Relaxed structures: In3NAs2

Biaxial strain was applied to In3NAs2 in the (10-10) plane. Positive strain is tensile. Indices refer to the conventional cell of the ordered crystal (P3m1). The atoms and the rest of the lattice relaxed, so that the only stress is the imposed one.

In3NAs2 (P3m1), relaxed in MS0 (VASP):
{"group": "P3m1", "cell": {"a": 4.063, "c": 10.062}, "sites": [["As", "1b", "1/3", "2/3", 0.9881], ["As", "1c", "2/3", "1/3", 0.3514], ["In", "1a", 0, 0, 0.8819], ["In", "1b", "1/3", "2/3", 0.2477], ["In", "1c", "2/3", "1/3", 0.6147], ["N", "1a", 0, 0, 0.6662]]}

In3NAs2 (P3m1), relaxed in HSE06 (our DFT code):
{"group": "P3m1", "cell": {"a": 4.049, "c": 10.057}, "sites": [["As", "1b", "1/3", "2/3", 0.988], ["As", "1c", "2/3", "1/3", 0.3519], ["In", "1a", 0, 0, 0.8815], ["In", "1b", "1/3", "2/3", 0.2476], ["In", "1c", "2/3", "1/3", 0.614], ["N", "1a", 0, 0, 0.6671]]}

In3NAs2 (P3m1), relaxed in LDA (CP2K):
{"group": "P3m1", "cell": {"a": 4.001, "c": 10.02}, "sites": [["As", "1b", "1/3", "2/3", 0.9889], ["As", "1c", "2/3", "1/3", 0.353], ["In", "1a", 0, 0, 0.8803], ["In", "1b", "1/3", "2/3", 0.247], ["In", "1c", "2/3", "1/3", 0.6151], ["N", "1a", 0, 0, 0.6659]]}

In3NAs2 (P3m1), -2% biaxial strain in the (10-10) plane, relaxed in r2SCAN (our DFT code):
{"group": "Cm", "cell": {"a": 7.171, "b": 3.971, "c": 9.87, "beta": 90.93}, "sites": [["As", "2a", 0.3356, 0, 0.3513], ["As", "2a", 0.4957, 0.5, 0.9873], ["In", "2a", 0.0065, 0, 0.2489], ["In", "2a", 0.1665, 0.5, 0.8826], ["In", "2a", 0.3284, 0, 0.6151], ["N", "2a", 0.1673, 0.5, 0.6648]]}

In3NAs2 (P3m1), -2% biaxial strain in the (10-10) plane, relaxed in PBEsol (our DFT code):
{"group": "Cm", "cell": {"a": 7.129, "b": 3.946, "c": 9.878, "beta": 90.99}, "sites": [["As", "2a", 0.3359, 0, 0.3524], ["As", "2a", 0.4951, 0.5, 0.9879], ["In", "2a", 0.0068, 0, 0.2483], ["In", "2a", 0.166, 0.5, 0.8812], ["In", "2a", 0.3296, 0, 0.6161], ["N", "2a", 0.1666, 0.5, 0.6641]]}

In3NAs2 (P3m1), -2% biaxial strain in the (10-10) plane, relaxed in MS0 (VASP):
{"group": "Cm", "cell": {"a": 7.188, "b": 3.983, "c": 9.861, "beta": 90.91}, "sites": [["As", "2a", 0.3382, 0, 0.351], ["As", "2a", 0.4966, 0.5, 0.9873], ["In", "2a", 0.0093, 0, 0.2491], ["In", "2a", 0.1674, 0.5, 0.8828], ["In", "2a", 0.3243, 0, 0.6154], ["N", "2a", 0.1642, 0.5, 0.6643]]}

In3NAs2 (P3m1), -2% biaxial strain in the (10-10) plane, relaxed in HSE06 (our DFT code):
{"group": "Cm", "cell": {"a": 7.167, "b": 3.968, "c": 9.855, "beta": 90.89}, "sites": [["As", "2a", 0.3359, 0, 0.3511], ["As", "2a", 0.4958, 0.5, 0.9871], ["In", "2a", 0.0068, 0, 0.249], ["In", "2a", 0.1666, 0.5, 0.8827], ["In", "2a", 0.3268, 0, 0.6147], ["N", "2a", 0.168, 0.5, 0.6654]]}

In3NAs2 (P3m1), -2% biaxial strain in the (10-10) plane, relaxed in LDA (CP2K):
{"group": "Cm", "cell": {"a": 7.082, "b": 3.921, "c": 9.82, "beta": 90.97}, "sites": [["As", "2a", 0.3355, 0, 0.3523], ["As", "2a", 0.4952, 0.5, 0.988], ["In", "2a", 0.0064, 0, 0.2484], ["In", "2a", 0.166, 0.5, 0.8815], ["In", "2a", 0.3304, 0, 0.6159], ["N", "2a", 0.1666, 0.5, 0.6639]]}

In3NAs2 (P3m1), -1% biaxial strain in the (10-10) plane, relaxed in r2SCAN (our DFT code):
{"group": "Cm", "cell": {"a": 7.093, "b": 4.011, "c": 9.971, "beta": 90.46}, "sites": [["As", "2a", 0.334, 0, 0.3517], ["As", "2a", 0.4981, 0.5, 0.9878], ["In", "2a", 0.0028, 0, 0.2482], ["In", "2a", 0.1669, 0.5, 0.882], ["In", "2a", 0.3312, 0, 0.6147], ["N", "2a", 0.167, 0.5, 0.6657]]}

In3NAs2 (P3m1), -1% biaxial strain in the (10-10) plane, relaxed in PBEsol (our DFT code):
{"group": "Cm", "cell": {"a": 7.049, "b": 3.986, "c": 9.979, "beta": 90.49}, "sites": [["As", "2a", 0.3341, 0, 0.3528], ["As", "2a", 0.4979, 0.5, 0.9884], ["In", "2a", 0.0029, 0, 0.2475], ["In", "2a", 0.1667, 0.5, 0.8805], ["In", "2a", 0.3318, 0, 0.6157], ["N", "2a", 0.1666, 0.5, 0.6651]]}

In3NAs2 (P3m1), -1% biaxial strain in the (10-10) plane, relaxed in MS0 (VASP):
{"group": "Cm", "cell": {"a": 7.109, "b": 4.023, "c": 9.961, "beta": 90.36}, "sites": [["As", "2a", 0.3324, 0, 0.3512], ["As", "2a", 0.4979, 0.5, 0.9878], ["In", "2a", 0.0013, 0, 0.2484], ["In", "2a", 0.167, 0.5, 0.8824], ["In", "2a", 0.3336, 0, 0.615], ["N", "2a", 0.1678, 0.5, 0.6653]]}

In3NAs2 (P3m1), -1% biaxial strain in the (10-10) plane, relaxed in HSE06 (our DFT code):
{"group": "Cm", "cell": {"a": 7.089, "b": 4.008, "c": 9.956, "beta": 90.45}, "sites": [["As", "2a", 0.3342, 0, 0.3515], ["As", "2a", 0.498, 0.5, 0.9875], ["In", "2a", 0.003, 0, 0.2482], ["In", "2a", 0.167, 0.5, 0.8822], ["In", "2a", 0.3306, 0, 0.6143], ["N", "2a", 0.1673, 0.5, 0.6663]]}

In3NAs2 (P3m1), -1% biaxial strain in the (10-10) plane, relaxed in LDA (CP2K):
{"group": "Cm", "cell": {"a": 7.003, "b": 3.961, "c": 9.92, "beta": 90.47}, "sites": [["As", "2a", 0.3339, 0, 0.3527], ["As", "2a", 0.4979, 0.5, 0.9885], ["In", "2a", 0.0027, 0, 0.2477], ["In", "2a", 0.1667, 0.5, 0.8808], ["In", "2a", 0.3321, 0, 0.6155], ["N", "2a", 0.1666, 0.5, 0.6649]]}

In3NAs2 (P3m1), +1% biaxial strain in the (10-10) plane, relaxed in r2SCAN (our DFT code):
{"group": "Cm", "cell": {"a": 6.95, "b": 4.092, "c": 10.172, "beta": 90.45}, "sites": [["As", "2a", 0.0015, 0, 0.0115], ["As", "2a", 0.3333, 0, 0.6477], ["In", "2a", 0.166, 0.5, 0.1192], ["In", "2a", 0.3348, 0, 0.3861], ["In", "2a", 0.498, 0.5, 0.7531], ["N", "2a", 0.1664, 0.5, 0.3325]]}

In3NAs2 (P3m1), +1% biaxial strain in the (10-10) plane, relaxed in PBEsol (our DFT code):
{"group": "Cm", "cell": {"a": 6.905, "b": 4.066, "c": 10.181, "beta": 90.47}, "sites": [["As", "2a", 0.0017, 0, 0.0109], ["As", "2a", 0.3332, 0, 0.6468], ["In", "2a", 0.1662, 0.5, 0.1206], ["In", "2a", 0.3344, 0, 0.385], ["In", "2a", 0.4979, 0.5, 0.7538], ["N", "2a", 0.1666, 0.5, 0.333]]}

In3NAs2 (P3m1), +1% biaxial strain in the (10-10) plane, relaxed in MS0 (VASP):
{"group": "Cm", "cell": {"a": 6.964, "b": 4.105, "c": 10.163, "beta": 90.38}, "sites": [["As", "2a", 0.0018, 0, 0.0114], ["As", "2a", 0.3347, 0, 0.6483], ["In", "2a", 0.1657, 0.5, 0.1185], ["In", "2a", 0.3331, 0, 0.386], ["In", "2a", 0.499, 0.5, 0.7532], ["N", "2a", 0.1658, 0.5, 0.3325]]}

In3NAs2 (P3m1), +1% biaxial strain in the (10-10) plane, relaxed in HSE06 (our DFT code):
{"group": "Cm", "cell": {"a": 6.946, "b": 4.089, "c": 10.157, "beta": 90.41}, "sites": [["As", "2a", 0.1668, 0.5, 0.3521], ["As", "2a", 0.4985, 0.5, 0.9883], ["In", "2a", 0.0021, 0, 0.247], ["In", "2a", 0.1649, 0.5, 0.6136], ["In", "2a", 0.3339, 0, 0.881], ["N", "2a", 0.3339, 0, 0.668]]}

In3NAs2 (P3m1), +1% biaxial strain in the (10-10) plane, relaxed in LDA (CP2K):
{"group": "Cm", "cell": {"a": 6.862, "b": 4.041, "c": 10.121, "beta": 90.46}, "sites": [["As", "2a", 0.1667, 0.5, 0.3531], ["As", "2a", 0.4983, 0.5, 0.9891], ["In", "2a", 0.002, 0, 0.2463], ["In", "2a", 0.1658, 0.5, 0.6148], ["In", "2a", 0.3338, 0, 0.8798], ["N", "2a", 0.3333, 0, 0.6668]]}

In3NAs2 (P3m1), +2% biaxial strain in the (10-10) plane, relaxed in r2SCAN (our DFT code):
{"group": "Cm", "cell": {"a": 6.889, "b": 4.133, "c": 10.273, "beta": 90.86}, "sites": [["As", "2a", 0.1662, 0.5, 0.3524], ["As", "2a", 0.4973, 0.5, 0.9887], ["In", "2a", 0.0035, 0, 0.2463], ["In", "2a", 0.1641, 0.5, 0.6137], ["In", "2a", 0.3348, 0, 0.8804], ["N", "2a", 0.334, 0, 0.6685]]}

In3NAs2 (P3m1), +2% biaxial strain in the (10-10) plane, relaxed in PBEsol (our DFT code):
{"group": "Cm", "cell": {"a": 6.842, "b": 4.107, "c": 10.282, "beta": 90.92}, "sites": [["As", "2a", 0.0028, 0, 0.0107], ["As", "2a", 0.3336, 0, 0.6467], ["In", "2a", 0.1654, 0.5, 0.1209], ["In", "2a", 0.3353, 0, 0.3853], ["In", "2a", 0.4964, 0.5, 0.7543], ["N", "2a", 0.1666, 0.5, 0.332]]}

In3NAs2 (P3m1), +2% biaxial strain in the (10-10) plane, relaxed in MS0 (VASP):
{"group": "Cm", "cell": {"a": 6.903, "b": 4.145, "c": 10.263, "beta": 90.72}, "sites": [["As", "2a", 0.1642, 0.5, 0.3518], ["As", "2a", 0.4966, 0.5, 0.9888], ["In", "2a", 0.0019, 0, 0.2464], ["In", "2a", 0.1672, 0.5, 0.6138], ["In", "2a", 0.3349, 0, 0.881], ["N", "2a", 0.3353, 0, 0.6683]]}

In3NAs2 (P3m1), +2% biaxial strain in the (10-10) plane, relaxed in HSE06 (our DFT code):
{"group": "Cm", "cell": {"a": 6.885, "b": 4.13, "c": 10.258, "beta": 90.8}, "sites": [["As", "2a", 0.1664, 0.5, 0.3523], ["As", "2a", 0.4972, 0.5, 0.9885], ["In", "2a", 0.0037, 0, 0.2465], ["In", "2a", 0.1636, 0.5, 0.6134], ["In", "2a", 0.3348, 0, 0.8804], ["N", "2a", 0.3344, 0, 0.6689]]}

In3NAs2 (P3m1), +2% biaxial strain in the (10-10) plane, relaxed in LDA (CP2K):
{"group": "Cm", "cell": {"a": 6.8, "b": 4.081, "c": 10.221, "beta": 90.89}, "sites": [["As", "2a", 0.0029, 0, 0.0107], ["As", "2a", 0.3338, 0, 0.6467], ["In", "2a", 0.1655, 0.5, 0.1206], ["In", "2a", 0.3348, 0, 0.3855], ["In", "2a", 0.4965, 0.5, 0.7542], ["N", "2a", 0.1665, 0.5, 0.3322]]}

In3NAs2 (P3m1), +2% biaxial strain in the (10-10) plane, other dimensions held, relaxed in r2SCAN (our DFT code):
{"group": "Cm", "cell": {"a": 7.018, "b": 4.133, "c": 10.273, "beta": 90.0}, "sites": [["As", "2a", 0.1659, 0.5, 0.3514], ["As", "2a", 0.4978, 0.5, 0.9881], ["In", "2a", 0.002, 0, 0.2469], ["In", "2a", 0.1654, 0.5, 0.6137], ["In", "2a", 0.3341, 0, 0.8811], ["N", "2a", 0.3347, 0, 0.6688]]}

In3NAs2 (P3m1), +2% biaxial strain in the (10-10) plane, other dimensions held, relaxed in PBEsol (our DFT code):
{"group": "Cm", "cell": {"a": 6.974, "b": 4.107, "c": 10.281, "beta": 90.0}, "sites": [["As", "2a", 0.0024, 0, 0.0113], ["As", "2a", 0.3341, 0, 0.6477], ["In", "2a", 0.1661, 0.5, 0.1203], ["In", "2a", 0.334, 0, 0.3852], ["In", "2a", 0.4979, 0.5, 0.7537], ["N", "2a", 0.1655, 0.5, 0.3317]]}

In3NAs2 (P3m1), +2% biaxial strain in the (10-10) plane, other dimensions held, relaxed in MS0 (VASP):
{"group": "Cm", "cell": {"a": 7.039, "b": 4.145, "c": 10.263, "beta": 90.0}, "sites": [["As", "2a", 0.1646, 0.5, 0.3508], ["As", "2a", 0.4981, 0.5, 0.9881], ["In", "2a", 0.0007, 0, 0.247], ["In", "2a", 0.1667, 0.5, 0.6137], ["In", "2a", 0.3346, 0, 0.8816], ["N", "2a", 0.3352, 0, 0.6687]]}

In3NAs2 (P3m1), +2% biaxial strain in the (10-10) plane, other dimensions held, relaxed in HSE06 (our DFT code):
{"group": "Cm", "cell": {"a": 7.013, "b": 4.13, "c": 10.258, "beta": 90.0}, "sites": [["As", "2a", 0.1661, 0.5, 0.3513], ["As", "2a", 0.4979, 0.5, 0.9879], ["In", "2a", 0.0022, 0, 0.247], ["In", "2a", 0.1648, 0.5, 0.6134], ["In", "2a", 0.3341, 0, 0.8812], ["N", "2a", 0.335, 0, 0.6692]]}

In3NAs2 (P3m1), +2% biaxial strain in the (10-10) plane, other dimensions held, relaxed in LDA (CP2K):
{"group": "Cm", "cell": {"a": 6.93, "b": 4.081, "c": 10.221, "beta": 90.0}, "sites": [["As", "2a", 0.0024, 0, 0.0113], ["As", "2a", 0.3342, 0, 0.6478], ["In", "2a", 0.1661, 0.5, 0.1199], ["In", "2a", 0.3337, 0, 0.3855], ["In", "2a", 0.498, 0.5, 0.7536], ["N", "2a", 0.1656, 0.5, 0.3319]]}
